Relaxed structures: Ca2MgRuO6

In Ca2MgRuO6, one Mg atom in 4 was replaced by Li or Sr. All runs used one cell of 40 atoms, in which the atoms and the lattice relaxed.

Ca2MgRuO6 (C2/m), spin-polarized, relaxed in r2SCAN:
{"group": "C2/m", "cell": {"a": 9.356, "b": 5.442, "c": 5.477, "beta": 125.26}, "sites": [["Ca", "4i", 0.2494, 0, 0.7338], ["Mg", "2a", 0, 0, 0], ["O", "4i", 0.2396, 0.5, 0.8325], ["O", "8j", 0.0511, 0.2552, 0.3108], ["Ru", "2d", 0, 0.5, 0.5]]}

Ca2MgRuO6 (C2/m), spin-polarized, relaxed in PBEsol:
{"group": "C2/m", "cell": {"a": 9.32, "b": 5.425, "c": 5.459, "beta": 125.09}, "sites": [["Ca", "4i", 0.2491, 0, 0.7321], ["Mg", "2a", 0, 0, 0], ["O", "4i", 0.239, 0.5, 0.8348], ["O", "8j", 0.0531, 0.2549, 0.3129], ["Ru", "2d", 0, 0.5, 0.5]]}

Li substituting for Mg in Ca2MgRuO6 (C2/m), 1 in 4, spin-polarized, relaxed in r2SCAN:
{"group": "C2/m", "cell": {"a": 10.949, "b": 10.856, "c": 9.349, "beta": 125.32}, "sites": [["Ca", "4i", 0.1339, 0, 0.7552], ["Ca", "4i", 0.1354, 0.5, 0.7516], ["Ca", "8j", 0.1307, 0.2462, 0.2467], ["Li", "2a", 0, 0, 0], ["Mg", "2b", 0, 0.5, 0], ["Mg", "4h", 0, 0.2498, 0.5], ["O", "4i", 0.0827, 0.5, 0.2608], ["O", "4i", 0.0874, 0, 0.2658], ["O", "8j", 0.0834, 0.2501, 0.7596], ["O", "8j", 0.1545, 0.3719, 0.0518], ["O", "8j", 0.1555, 0.3776, 0.5516], ["O", "8j", 0.1563, 0.1281, 0.0476], ["O", "8j", 0.1574, 0.1224, 0.5541], ["Ru", "4e", 0.25, 0.25, 0], ["Ru", "4i", 0.25, 0, 0.5006]]}

Li substituting for Mg in Ca2MgRuO6 (C2/m), 1 in 4, spin-polarized, relaxed in PBEsol:
{"group": "C2/m", "cell": {"a": 10.908, "b": 10.813, "c": 9.315, "beta": 125.12}, "sites": [["Ca", "4i", 0.1347, 0, 0.7566], ["Ca", "4i", 0.137, 0.5, 0.752], ["Ca", "8j", 0.131, 0.2449, 0.2462], ["Li", "2a", 0, 0, 0], ["Mg", "2b", 0, 0.5, 0], ["Mg", "4h", 0, 0.2497, 0.5], ["O", "4i", 0.0807, 0.5, 0.2606], ["O", "4i", 0.0865, 0, 0.2669], ["O", "8j", 0.0826, 0.2505, 0.7602], ["O", "8j", 0.1553, 0.3718, 0.0536], ["O", "8j", 0.1563, 0.3774, 0.5528], ["O", "8j", 0.1564, 0.1273, 0.0485], ["O", "8j", 0.1589, 0.1227, 0.5571], ["Ru", "4e", 0.25, 0.25, 0], ["Ru", "4i", 0.2494, 0.5, 0.4981]]}

Sr substituting for Mg in Ca2MgRuO6 (C2/m), 1 in 4, spin-polarized, relaxed in r2SCAN:
{"group": "C2/m", "cell": {"a": 11.088, "b": 11.037, "c": 9.473, "beta": 124.13}, "sites": [["Ca", "4i", 0.1128, 0.5, 0.7251], ["Ca", "4i", 0.1437, 0, 0.7553], ["Ca", "8j", 0.142, 0.2585, 0.2622], ["Mg", "2b", 0, 0.5, 0], ["Mg", "4h", 0, 0.2417, 0.5], ["O", "4i", 0.0863, 0.5, 0.2543], ["O", "4i", 0.0922, 0, 0.2898], ["O", "8j", 0.078, 0.2233, 0.7722], ["O", "8j", 0.1448, 0.3766, 0.5338], ["O", "8j", 0.1515, 0.3706, 0.0447], ["O", "8j", 0.1607, 0.1215, 0.563], ["O", "8j", 0.1935, 0.1339, 0.0977], ["Ru", "4e", 0.25, 0.25, 0], ["Ru", "4i", 0.2461, 0.5, 0.4904], ["Sr", "2a", 0, 0, 0]]}

Sr substituting for Mg in Ca2MgRuO6 (C2/m), 1 in 4, spin-polarized, relaxed in PBEsol:
{"group": "C2/m", "cell": {"a": 11.041, "b": 10.992, "c": 9.431, "beta": 123.95}, "sites": [["Ca", "4i", 0.1142, 0.5, 0.7259], ["Ca", "4i", 0.1443, 0, 0.7558], ["Ca", "8j", 0.1422, 0.2583, 0.2616], ["Mg", "2b", 0, 0.5, 0], ["Mg", "4h", 0, 0.2418, 0.5], ["O", "4i", 0.0848, 0.5, 0.2546], ["O", "4i", 0.0911, 0, 0.2897], ["O", "8j", 0.0772, 0.2232, 0.7726], ["O", "8j", 0.1457, 0.3765, 0.5354], ["O", "8j", 0.1521, 0.3707, 0.046], ["O", "8j", 0.1617, 0.1217, 0.5645], ["O", "8j", 0.1936, 0.1333, 0.0987], ["Ru", "4e", 0.25, 0.25, 0], ["Ru", "4i", 0.2457, 0.5, 0.4904], ["Sr", "2a", 0, 0, 0]]}
